Relaxed structures: TiSi2

Films of TiSi2 with (001) faces were cut to different thicknesses. Each has the bulk's composition, and bare surfaces. The in-plane lattice was held at the bulk's, and all atoms relaxed.

The (001) surface of TiSi2 (Fddd), 17.0 Å film, relaxed in PBEsol:
24
Lattice="4.7333 0.0002 0 -2.3382 4.1154 0 0 0 27.867" pbc="T T F"
Ti 2.367 0 6.49
Si -0.01 1.451 6.509
Si 2.405 2.664 6.509
Ti 0 0 8.603
Si 2.352 1.378 8.632
Si 0.043 2.738 8.632
Si 1.205 0.663 10.759
Ti -1.169 2.058 10.754
Si 1.19 3.452 10.759
Si 3.574 0.675 12.874
Ti 1.198 2.058 12.873
Si -1.179 3.441 12.874
Ti 2.367 0 14.994
Si -0.01 1.383 14.993
Si 2.405 2.732 14.993
Ti 0 0 17.113
Si 2.359 1.395 17.108
Si 0.036 2.721 17.108
Si 1.212 0.68 19.235
Si 1.183 3.435 19.235
Ti -1.169 2.058 19.264
Si 3.574 0.607 21.358
Ti 1.198 2.058 21.377
Si -1.179 3.509 21.358
